Relaxed structures: SnSi3

In strained SnSi3, one Si atom in 21 (next to 3 Si and 1 Sn) was replaced by P, Ga or As. All runs used one cell of 28 atoms, in which the atoms and the lattice normal to the strained plane relaxed.

SnSi3 (R3m), under +3% of biaxial strain in the (0001) plane ({111} on the underlying cubic axes), relaxed in PBEsol (VASP):
{"group": "R3m", "cell": {"a": 4.156, "c": 19.595}, "sites": [["Si", "3a", 0, 0, 0.2431], ["Si", "3a", 0, 0, 0.7556], ["Si", "3a", 0, 0, 0.8753], ["Sn", "3a", 0, 0, 0.3759]]}

P substituting for Si (next to 3 Si and 1 Sn) in SnSi3 (R3m), under +3% of biaxial strain in the (0001) plane ({111} on the underlying cubic axes), 1 in 21, spin-polarized, relaxed in PBEsol (VASP):
{"group": "R3", "cell": {"a": 10.996, "c": 19.459}, "sites": [["P", "3a", 0, 0, 0.4722], ["Si", "3a", 0, 0, 0.8386], ["Si", "3a", 0, 0, 0.9584], ["Si", "9b", 0.0465, 0.236, 0.6248], ["Si", "9b", 0.0467, 0.2375, 0.1377], ["Si", "9b", 0.0483, 0.2408, 0.5046], ["Si", "9b", 0.142, 0.713, 0.4721], ["Si", "9b", 0.1421, 0.7146, 0.9596], ["Si", "9b", 0.1436, 0.7136, 0.8389], ["Sn", "3a", 0, 0, 0.3385], ["Sn", "9b", 0.0459, 0.2374, 0.0043], ["Sn", "9b", 0.1426, 0.7133, 0.3388]]}

Ga substituting for Si (next to 3 Si and 1 Sn) in SnSi3 (R3m), under +3% of biaxial strain in the (0001) plane ({111} on the underlying cubic axes), 1 in 21, relaxed in PBEsol (VASP):
{"group": "R3", "cell": {"a": 10.996, "c": 19.7}, "sites": [["Ga", "3a", 0, 0, 0.4728], ["Si", "3a", 0, 0, 0.8383], ["Si", "3a", 0, 0, 0.958], ["Si", "9b", 0.0452, 0.2369, 0.139], ["Si", "9b", 0.0488, 0.241, 0.6242], ["Si", "9b", 0.0488, 0.2422, 0.5051], ["Si", "9b", 0.1409, 0.7126, 0.8385], ["Si", "9b", 0.1434, 0.7138, 0.9574], ["Si", "9b", 0.1445, 0.7146, 0.4709], ["Sn", "3a", 0, 0, 0.3397], ["Sn", "9b", 0.0491, 0.2385, 0.0069], ["Sn", "9b", 0.1438, 0.7148, 0.3384]]}

As substituting for Si (next to 3 Si and 1 Sn) in SnSi3 (R3m), under +3% of biaxial strain in the (0001) plane ({111} on the underlying cubic axes), 1 in 21, relaxed in PBEsol (VASP):
{"group": "R3", "cell": {"a": 10.996, "c": 19.542}, "sites": [["As", "3a", 0, 0, 0.4724], ["Si", "3a", 0, 0, 0.8386], ["Si", "3a", 0, 0, 0.9583], ["Si", "9b", 0.0445, 0.235, 0.1382], ["Si", "9b", 0.0475, 0.2381, 0.625], ["Si", "9b", 0.0505, 0.25, 0.5055], ["Si", "9b", 0.1413, 0.715, 0.9591], ["Si", "9b", 0.142, 0.7124, 0.839], ["Si", "9b", 0.1433, 0.7118, 0.4713], ["Sn", "3a", 0, 0, 0.3353], ["Sn", "9b", 0.0464, 0.237, 0.0053], ["Sn", "9b", 0.1434, 0.714, 0.3383]]}
